Relaxed structures: Sr2FeCrSe6

Hydrostatic pressure was applied to Sr2FeCrSe6. The atoms and the lattice relaxed at each pressure.

Sr2FeCrSe6 (Fm-3m), at 2 GPa, spin-polarized, relaxed in PBEsol (VASP):
{"group": "Fm-3m", "cell": {"a": 9.611}, "sites": [["Cr", "4b", 0, 0, 0.5], ["Fe", "4a", 0, 0, 0], ["Se", "24e", 0, 0, 0.2484], ["Sr", "8c", 0.25, 0.25, 0.25]]}

Sr2FeCrSe6 (Fm-3m), at 4 GPa, spin-polarized, relaxed in PBEsol (VASP):
{"group": "Fm-3m", "cell": {"a": 9.524}, "sites": [["Cr", "4b", 0, 0, 0.5], ["Fe", "4a", 0, 0, 0], ["Se", "24e", 0, 0, 0.2483], ["Sr", "8c", 0.25, 0.25, 0.25]]}

Sr2FeCrSe6 (Fm-3m), at 8 GPa, spin-polarized, relaxed in PBEsol (VASP):
{"group": "Fm-3m", "cell": {"a": 9.376}, "sites": [["Cr", "4b", 0, 0, 0.5], ["Fe", "4a", 0, 0, 0], ["Se", "24e", 0, 0, 0.2481], ["Sr", "8c", 0.25, 0.25, 0.25]]}
